Computed properties of ScCr2Ga4 (I4/mmm)

The starting structure is a calculated one from the Alexandria database (agm002184306).

Our DFT code relaxed the cell in r2SCAN, with our DFT code's soft PAW datasets, plane waves to 500 eV, Gaussian smearing of 0.1 eV. That geometry also served for the hybrid HSE06 (our DFT code). A copy was also relaxed with PBEsol (our DFT code).

Computing times, on virtual CPUs of a shared AMD EPYC server
Method | k-points | One run
r2SCAN (our DFT code) | 10×10×10 | 81 s on 2 CPUs
r2SCAN (VASP) | 10×10×10 | not given
PBEsol (our DFT code) | 10×10×10 | 86 s on 1 CPU
r2SCAN+rVV10 (our DFT code) | 10×10×10 | 92 s on 1 CPU
HSE06 (our DFT code) | 10×10×10 | 2.4 min on 16 CPUs
HSEsol (our DFT code) | 10×10×10 | 3.9 min on 16 CPUs
PBEsol+DMFT (w2dynamics) | 8×8×8 | not given
One run is the wall time to compute the 7-atom cell from scratch, at fixed geometry with those k-points, plus any analysis of its bands, orbitals and charges, which differs between methods. DMFT's k-points and times are for primitive cells, which can have fewer atoms, and one run covers its bands and all the iterations of its loop.

r2SCAN tends to overstate a metal's moments. HSE06 tends to make a metal's bands too wide and its moments too large, so a GGA is often nearer to measurement. The density of states is a broadened average over interpolated bands, and can be 20% or more from the value at the Fermi level itself. The spins were started parallel, and another order may lie lower.

data_ScCr2Ga4
_symmetry_space_group_name_H-M 'I4/mmm'
_symmetry_Int_Tables_number 139
_cell_length_a 6.382
_cell_length_b 6.382
_cell_length_c 5.035
_cell_angle_alpha 90
_cell_angle_beta 90
_cell_angle_gamma 90
loop_
_atom_site_label
_atom_site_fract_x
_atom_site_fract_y
_atom_site_fract_z
Sc1 0 0 0
Cr1 0 0.5 0.25
Ga1 0.3021 0.3021 0

Property | Method and value
Formation energy (eV/atom) | r2SCAN gives −0.225, PBEsol gives −0.298
Spin moment per atom (μB) | r2SCAN gives 0.20, HSE06 gives 0.82, PBEsol gives 0.06
Volume per atom (Å³) | r2SCAN gives 14.65, PBEsol gives 14.29
Bulk modulus (GPa) | PBEsol gives 144
Density of states at E_F (states/eV per atom) | r2SCAN gives 0.45, HSE06 gives 0.30, PBEsol gives 0.62
Shear modulus (GPa) | PBEsol gives 84

It has no band gap in r2SCAN, and the states at the Fermi level are mainly Cr d. It has none in HSE06 or HSEsol either. The machine-learned potential MACE-MPA-0 disagrees on the shear modulus, giving 60 GPa. Dynamical mean-field theory (PBEsol+DMFT in w2dynamics; U = 4.5 eV and J = 0.7 eV on Cr d) describes the paramagnet at 600 K. Such results depend on U and J. The paramagnet is a Fermi liquid. It has a mass enhancement of 1.6 and no large unscreened d moment.

At 0 K, PBEsol finds no imaginary vibration at the zone centre.